Relaxed structures: Hg2ZnS3

The amount of Ga in Hg2ZnS3 was varied, by putting it in place of one Hg atom in cells of 24 and 12 atoms. In each cell the atoms and the lattice relaxed.

Hg2ZnS3 (C2), relaxed in r2SCAN+D3(BJ):
{"group": "C2", "cell": {"a": 6.446, "b": 4.364, "c": 9.411, "beta": 95.5}, "sites": [["Hg", "4c", 0.132, 0.1518, 0.6781], ["S", "2b", 0, 0.5047, 0.5], ["S", "4c", 0.2499, 0.297, 0.1412], ["Zn", "2a", 0, 0.5977, 0]]}

Hg2ZnS3 (C2), relaxed in rVV10:
{"group": "C2", "cell": {"a": 6.595, "b": 4.414, "c": 9.534, "beta": 94.84}, "sites": [["Hg", "4c", 0.1361, 0.1519, 0.6773], ["S", "2b", 0, 0.5079, 0.5], ["S", "4c", 0.2469, 0.294, 0.1413], ["Zn", "2a", 0, 0.6003, 0]]}

Ga substituting for Hg in Hg2ZnS3 (C2), 12.5% Ga, spin-polarized, relaxed in r2SCAN+D3(BJ):
24
Lattice="6.4206 4.3286 -0.3296 -6.4347 4.3463 0.24 -0.3552 -4.4378 9.4436" pbc="T T T"
Zn 3.214 4.87 -0.14
Zn -0.027 6.911 -0.035
S 4.704 3.483 1.047
S 1.582 1.297 1.187
S -1.671 3.369 1.317
S 1.584 5.822 1.343
Hg 2.298 2.799 2.87
Hg -0.968 4.86 2.992
Hg -0.862 0.592 3.079
Ga -4.942 3.104 3.342
S -0.127 2.17 4.719
S -3.402 4.141 4.66
S -3.298 -0.054 4.86
S -6.486 2.068 4.923
Hg 3.824 2.724 6.174
Hg 0.659 4.823 6.27
Hg 0.659 0.656 6.375
Hg -2.635 2.669 6.378
S 4.547 1.159 7.787
S 1.351 -0.896 8.029
S 1.312 3.315 7.989
S -1.905 1.181 8.101
Zn -0.327 -1.831 9.361
Zn -3.528 0.289 9.533

Ga substituting for Hg in Hg2ZnS3 (C2), 12.5% Ga, spin-polarized, relaxed in rVV10:
24
Lattice="6.5844 4.3433 -0.2732 -6.6053 4.3749 0.2545 -0.325 -4.3814 9.5311" pbc="T T T"
Zn 3.289 4.84 -0.098
Zn -0.01 6.923 0.024
S 4.84 3.453 1.134
S 1.624 1.244 1.261
S -1.715 3.369 1.399
S 1.646 5.788 1.401
Hg 2.313 2.829 2.963
Hg -1.018 0.662 3.14
Hg -1.003 4.948 3.074
Ga -4.978 3.227 3.297
S -0.13 2.238 4.779
S -3.453 4.284 4.761
S -3.411 0.028 4.897
S -6.64 2.209 4.936
Hg 3.962 2.79 6.272
Hg 0.716 0.681 6.445
Hg 0.693 4.961 6.398
Hg -2.629 2.777 6.488
S 4.705 1.208 7.933
S 1.426 -0.907 8.135
S 1.395 3.392 8.123
S -1.892 1.232 8.229
Zn -0.32 -1.771 9.49
Zn -3.581 0.357 9.65

Ga substituting for Hg in Hg2ZnS3 (C2), 25% Ga, relaxed in r2SCAN+D3(BJ):
12
Lattice="-0.0799 4.4357 0.0861 -6.3948 0.1358 0.2364 2.9325 -2.0606 8.8176" pbc="T T T"
Zn -3.214 0.415 0.162
Zn -6.383 2.692 0.429
S -1.724 3.54 1.466
S -4.752 1.328 1.732
Ga -4.671 3.459 2.884
Hg -1.127 0.834 2.978
S 0.001 2.48 4.364
S -3.333 0.071 4.514
Hg 0.796 0.925 6.028
Hg -2.63 2.958 6.191
S 1.411 -0.717 7.651
S -1.797 1.427 7.785

Ga substituting for Hg in Hg2ZnS3 (C2), 25% Ga, relaxed in rVV10:
12
Lattice="-0.0646 4.4735 0.0899 -6.5533 0.1125 0.2221 3.0256 -2.0631 9.0447" pbc="T T T"
Zn -3.297 0.41 0.146
Zn -6.555 2.688 0.374
S -1.748 3.551 1.491
S -4.862 1.335 1.73
Hg -1.145 0.83 3.046
Ga -4.744 3.487 2.988
S -0.007 2.495 4.492
S -3.392 0.115 4.649
Hg 0.83 0.915 6.178
Hg -2.635 2.992 6.341
S 1.471 -0.749 7.84
S -1.804 1.424 7.978
